Computed properties of Au3Bi2Sn (C2/m)

This crystal was derived from Au3In2Sn (C2; itself made from Au5Sn by substitution) by replacing In by Bi.

How was it computed?
The geometry is from PBEsol (VASP, 450 eV cutoff) under symmetry constraints.

Computing times, on virtual CPUs of a shared server
Method | k-points | One run
PBEsol (VASP) | 8×8×6 | 5.2 min on 1 CPU
LAK (VASP) | 8×8×6 | 9.1 min on 4 CPUs
One run is the wall time to compute the 6-atom cell from scratch, at fixed geometry with those k-points, plus any analysis of its bands, orbitals and charges, which differs between methods.

The cell's proportions changed by 46% as it relaxed. A machine-learned potential finds that this structure, once disturbed, distorts and gains at least 52 meV per atom. The density of states is a broadened average over interpolated bands, and can be 20% or more from the value at the Fermi level itself.

Where are the atoms?
The crystal is monoclinic (C2/m). Its primitive cell in POSCAR format:
Au3Bi2Sn
1.0
4.4958 -2.6764 1.0405
4.4958 2.6764 1.0405
-1.6447 0 5.4698
Bi Sn Au
2 1 3
Direct
0.4163 0.2496 0.5007
0.7504 0.5837 0.4993
0.0833 0.9167 0
0.7502 0.5835 0.9993
0.0833 0.9167 0.5
0.4165 0.2498 0.0007

What does the calculation predict?
Formation energy (eV/atom): PBEsol gives 0.037
Volume per atom (Å³): PBEsol gives 23.47
Density of states at E_F (states/eV per atom): PBEsol gives 0.39

It has no band gap in PBEsol. With 10×10×8 k-points in place of 8×8×6, PBEsol gives a density of states at E_F of 0.50 states/eV per atom. Local-orbital PBE in the program SIESTA has no result, as it relaxes the crystal to another structure. The machine-learned potential PET-OMat-S has no result, as it relaxes the crystal to another structure.

What is known of its stability?
In PBEsol it is unstable against its elements.